Relaxed structures: ZrTiSi2

Biaxial strain was applied to ZrTiSi2 in the (001) plane. Positive strain is tensile. Indices refer to the conventional cell of the ordered crystal (Pmc21). The atoms and the rest of the lattice relaxed, so that the only stress is the imposed one.

ZrTiSi2 (Pmc21), -2.4% biaxial strain in the (001) plane, relaxed in PBEsol (VASP):
{"group": "Pmc2_1", "cell": {"a": 3.612, "b": 5.015, "c": 6.89}, "sites": [["Si", "2a", 0, 0.3886, 0.0417], ["Si", "2b", 0.5, 0.1005, 0.9586], ["Ti", "2a", 0, 0.1256, 0.6797], ["Zr", "2b", 0.5, 0.3794, 0.32]]}

ZrTiSi2 (Pmc21), -1.2% biaxial strain in the (001) plane, relaxed in PBEsol (VASP):
{"group": "Pmc2_1", "cell": {"a": 3.656, "b": 5.077, "c": 6.812}, "sites": [["Si", "2a", 0, 0.3866, 0.0421], ["Si", "2b", 0.5, 0.1019, 0.9575], ["Ti", "2a", 0, 0.1255, 0.678], ["Zr", "2b", 0.5, 0.3789, 0.3224]]}

ZrTiSi2 (Pmc21), +1.2% biaxial strain in the (001) plane, relaxed in PBEsol (VASP):
{"group": "Pmc2_1", "cell": {"a": 3.745, "b": 5.2, "c": 6.673}, "sites": [["Si", "2a", 0, 0.3835, 0.0424], ["Si", "2b", 0.5, 0.1039, 0.9558], ["Ti", "2a", 0, 0.1244, 0.6754], ["Zr", "2b", 0.5, 0.3785, 0.3263]]}

ZrTiSi2 (Pmc21), +2.4% biaxial strain in the (001) plane, relaxed in PBEsol (VASP):
{"group": "Pmc2_1", "cell": {"a": 3.789, "b": 5.262, "c": 6.609}, "sites": [["Si", "2a", 0, 0.3821, 0.0425], ["Si", "2b", 0.5, 0.1046, 0.9551], ["Ti", "2a", 0, 0.1236, 0.6743], ["Zr", "2b", 0.5, 0.3783, 0.3281]]}

ZrTiSi2 (Pmc21), +2.4% biaxial strain in the (001) plane, other dimensions held, relaxed in PBEsol (VASP):
{"group": "Pmc2_1", "cell": {"a": 3.789, "b": 5.262, "c": 6.74}, "sites": [["Si", "2a", 0, 0.3837, 0.0424], ["Si", "2b", 0.5, 0.104, 0.9558], ["Ti", "2a", 0, 0.124, 0.6757], ["Zr", "2b", 0.5, 0.3786, 0.3261]]}
